Relaxed structures: Ru2Ni6Si3Ge

Biaxial strain was applied to Ru2Ni6Si3Ge in the (100) plane. Positive strain is tensile. Indices refer to the conventional cell of the ordered crystal (Pm). The atoms and the rest of the lattice relaxed, so that the only stress is the imposed one.

Ru2Ni6Si3Ge (Pm), -1% biaxial strain in the (100) plane, relaxed in r2SCAN (VASP):
{"group": "Pm", "cell": {"a": 5.647, "b": 3.576, "c": 6.886, "beta": 90.1}, "sites": [["Ge", "1b", 0.2868, 0.5, 0.8786], ["Ni", "1a", 0.4023, 0, 0.6906], ["Ni", "1a", 0.5122, 0, 0.0831], ["Ni", "1a", 0.8973, 0, 0.303], ["Ni", "1a", 0.9869, 0, 0.9288], ["Ni", "1b", 0.1852, 0.5, 0.1909], ["Ni", "1b", 0.6926, 0.5, 0.812], ["Ru", "1b", 0.0722, 0.5, 0.5638], ["Ru", "1b", 0.5742, 0.5, 0.4289], ["Si", "1a", 0.2907, 0, 0.374], ["Si", "1a", 0.7924, 0, 0.6233], ["Si", "1b", 0.7893, 0.5, 0.1229]]}

Ru2Ni6Si3Ge (Pm), -1% biaxial strain in the (100) plane, relaxed in PBEsol (VASP):
{"group": "Pm", "cell": {"a": 5.58, "b": 3.587, "c": 6.897, "beta": 90.21}, "sites": [["Ge", "1b", 0.2843, 0.5, 0.8774], ["Ni", "1a", 0.4004, 0, 0.6905], ["Ni", "1a", 0.5098, 0, 0.0793], ["Ni", "1a", 0.8947, 0, 0.3033], ["Ni", "1a", 0.9887, 0, 0.9322], ["Ni", "1b", 0.1867, 0.5, 0.1905], ["Ni", "1b", 0.6951, 0.5, 0.8122], ["Ru", "1b", 0.0732, 0.5, 0.5611], ["Ru", "1b", 0.5747, 0.5, 0.4317], ["Si", "1a", 0.2929, 0, 0.3731], ["Si", "1a", 0.7953, 0, 0.6246], ["Si", "1b", 0.7862, 0.5, 0.1242]]}

Ru2Ni6Si3Ge (Pm), -0.5% biaxial strain in the (100) plane, relaxed in r2SCAN (VASP):
{"group": "Pm", "cell": {"a": 5.612, "b": 3.594, "c": 6.92, "beta": 90.1}, "sites": [["Ge", "1b", 0.2854, 0.5, 0.8779], ["Ni", "1a", 0.4013, 0, 0.6904], ["Ni", "1a", 0.5116, 0, 0.082], ["Ni", "1a", 0.8963, 0, 0.3032], ["Ni", "1a", 0.9866, 0, 0.9303], ["Ni", "1b", 0.1861, 0.5, 0.1905], ["Ni", "1b", 0.6937, 0.5, 0.8122], ["Ru", "1b", 0.0727, 0.5, 0.5624], ["Ru", "1b", 0.5745, 0.5, 0.4301], ["Si", "1a", 0.2919, 0, 0.3735], ["Si", "1a", 0.7938, 0, 0.6239], ["Si", "1b", 0.7881, 0.5, 0.1235]]}

Ru2Ni6Si3Ge (Pm), -0.5% biaxial strain in the (100) plane, relaxed in PBEsol (VASP):
{"group": "Pm", "cell": {"a": 5.542, "b": 3.605, "c": 6.932, "beta": 90.22}, "sites": [["Ge", "1b", 0.2826, 0.5, 0.8764], ["Ni", "1a", 0.3993, 0, 0.6902], ["Ni", "1a", 0.509, 0, 0.0775], ["Ni", "1a", 0.8936, 0, 0.3037], ["Ni", "1a", 0.9884, 0, 0.9343], ["Ni", "1b", 0.188, 0.5, 0.19], ["Ni", "1b", 0.6965, 0.5, 0.8126], ["Ru", "1b", 0.0737, 0.5, 0.5594], ["Ru", "1b", 0.5751, 0.5, 0.4332], ["Si", "1a", 0.2943, 0, 0.3722], ["Si", "1a", 0.797, 0, 0.6255], ["Si", "1b", 0.7846, 0.5, 0.1251]]}

Ru2Ni6Si3Ge (Pm), +0.5% biaxial strain in the (100) plane, relaxed in r2SCAN (VASP):
{"group": "Pm", "cell": {"a": 5.541, "b": 3.631, "c": 6.99, "beta": 90.11}, "sites": [["Ge", "1b", 0.2822, 0.5, 0.8765], ["Ni", "1a", 0.3992, 0, 0.6901], ["Ni", "1a", 0.5101, 0, 0.0793], ["Ni", "1a", 0.8945, 0, 0.3036], ["Ni", "1a", 0.9861, 0, 0.9335], ["Ni", "1b", 0.1883, 0.5, 0.1898], ["Ni", "1b", 0.696, 0.5, 0.8127], ["Ru", "1b", 0.0736, 0.5, 0.5596], ["Ru", "1b", 0.5752, 0.5, 0.4325], ["Si", "1a", 0.2947, 0, 0.3724], ["Si", "1a", 0.7968, 0, 0.6251], ["Si", "1b", 0.7854, 0.5, 0.1249]]}

Ru2Ni6Si3Ge (Pm), +0.5% biaxial strain in the (100) plane, relaxed in PBEsol (VASP):
{"group": "Pm", "cell": {"a": 5.463, "b": 3.641, "c": 7.002, "beta": 90.26}, "sites": [["Ge", "1b", 0.2787, 0.5, 0.8741], ["Ni", "1a", 0.3968, 0, 0.6893], ["Ni", "1a", 0.5075, 0, 0.073], ["Ni", "1a", 0.891, 0, 0.3046], ["Ni", "1a", 0.9881, 0, 0.9391], ["Ni", "1b", 0.1906, 0.5, 0.1887], ["Ni", "1b", 0.6994, 0.5, 0.8136], ["Ru", "1b", 0.0746, 0.5, 0.5559], ["Ru", "1b", 0.5758, 0.5, 0.4365], ["Si", "1a", 0.2978, 0, 0.3702], ["Si", "1a", 0.8009, 0, 0.6276], ["Si", "1b", 0.7809, 0.5, 0.1272]]}

Ru2Ni6Si3Ge (Pm), +1% biaxial strain in the (100) plane, relaxed in r2SCAN (VASP):
{"group": "Pm", "cell": {"a": 5.505, "b": 3.649, "c": 7.025, "beta": 90.13}, "sites": [["Ge", "1b", 0.2807, 0.5, 0.8756], ["Ni", "1a", 0.3981, 0, 0.6897], ["Ni", "1a", 0.5093, 0, 0.0776], ["Ni", "1a", 0.8935, 0, 0.304], ["Ni", "1a", 0.9859, 0, 0.9355], ["Ni", "1b", 0.1893, 0.5, 0.1893], ["Ni", "1b", 0.6973, 0.5, 0.813], ["Ru", "1b", 0.0741, 0.5, 0.5582], ["Ru", "1b", 0.5755, 0.5, 0.4338], ["Si", "1a", 0.2961, 0, 0.3717], ["Si", "1a", 0.7985, 0, 0.6259], ["Si", "1b", 0.7838, 0.5, 0.1257]]}

Ru2Ni6Si3Ge (Pm), +1% biaxial strain in the (100) plane, relaxed in PBEsol (VASP):
{"group": "Pm", "cell": {"a": 5.424, "b": 3.66, "c": 7.036, "beta": 90.28}, "sites": [["Ge", "1b", 0.2766, 0.5, 0.8728], ["Ni", "1a", 0.3955, 0, 0.6887], ["Ni", "1a", 0.5067, 0, 0.0704], ["Ni", "1a", 0.8895, 0, 0.3052], ["Ni", "1a", 0.9881, 0, 0.9419], ["Ni", "1b", 0.192, 0.5, 0.188], ["Ni", "1b", 0.7011, 0.5, 0.8142], ["Ru", "1b", 0.075, 0.5, 0.5541], ["Ru", "1b", 0.5761, 0.5, 0.4382], ["Si", "1a", 0.2997, 0, 0.369], ["Si", "1a", 0.8031, 0, 0.6289], ["Si", "1b", 0.7788, 0.5, 0.1285]]}

Ru2Ni6Si3Ge (Pm), +1% biaxial strain in the (100) plane, other dimensions held, relaxed in r2SCAN (VASP):
{"group": "Pm", "cell": {"a": 5.576, "b": 3.649, "c": 7.025, "beta": 90.1}, "sites": [["Ge", "1b", 0.2824, 0.5, 0.8762], ["Ni", "1a", 0.3997, 0, 0.6897], ["Ni", "1a", 0.5111, 0, 0.0808], ["Ni", "1a", 0.8952, 0, 0.3038], ["Ni", "1a", 0.9851, 0, 0.9328], ["Ni", "1b", 0.188, 0.5, 0.1898], ["Ni", "1b", 0.6955, 0.5, 0.8125], ["Ru", "1b", 0.0733, 0.5, 0.5598], ["Ru", "1b", 0.575, 0.5, 0.432], ["Si", "1a", 0.2944, 0, 0.3728], ["Si", "1a", 0.7964, 0, 0.6246], ["Si", "1b", 0.7859, 0.5, 0.125]]}

Ru2Ni6Si3Ge (Pm), +1% biaxial strain in the (100) plane, other dimensions held, relaxed in PBEsol (VASP):
{"group": "Pm", "cell": {"a": 5.503, "b": 3.66, "c": 7.036, "beta": 90.24}, "sites": [["Ge", "1b", 0.2792, 0.5, 0.8741], ["Ni", "1a", 0.3974, 0, 0.6891], ["Ni", "1a", 0.5083, 0, 0.0747], ["Ni", "1a", 0.8918, 0, 0.3047], ["Ni", "1a", 0.9873, 0, 0.9381], ["Ni", "1b", 0.1902, 0.5, 0.1889], ["Ni", "1b", 0.6988, 0.5, 0.8133], ["Ru", "1b", 0.0742, 0.5, 0.5563], ["Ru", "1b", 0.5755, 0.5, 0.4358], ["Si", "1a", 0.2973, 0, 0.3708], ["Si", "1a", 0.8002, 0, 0.6269], ["Si", "1b", 0.7818, 0.5, 0.1272]]}
